Relaxed structures: LaAlO3

In LaAlO3, every La atom was replaced by Ga, Y or In. Each began in the structure of LaAlO3, and the atoms and the lattice relaxed within its symmetry.

GaAlO3 (Imma), relaxed in PBEsol (Quantum ESPRESSO):
{"group": "Imma", "cell": {"a": 5.177, "b": 7.456, "c": 4.749}, "sites": [["Al", "4b", 0, 0, 0.5], ["Ga", "4e", 0, 0.25, 0.9475], ["O", "4e", 0, 0.25, 0.3317], ["O", "8g", 0.25, 0.0829, 0.75]]}

InAlO3 (Imma), relaxed in PBEsol (Quantum ESPRESSO):
{"group": "Imma", "cell": {"a": 5.253, "b": 7.502, "c": 5.057}, "sites": [["Al", "4b", 0, 0, 0.5], ["In", "4e", 0, 0.25, 0.9707], ["O", "4e", 0, 0.25, 0.3741], ["O", "8g", 0.25, 0.0667, 0.75]]}

InAlO3 (Imma), held on the lattice of LaAlO3, relaxed in PBEsol (Quantum ESPRESSO):
{"group": "Imma", "cell": {"a": 5.343, "b": 7.545, "c": 5.367}, "sites": [["Al", "4b", 0, 0, 0.5], ["In", "4e", 0, 0.25, 0.9718], ["O", "4e", 0, 0.25, 0.3671], ["O", "8g", 0.25, 0.0681, 0.75]]}
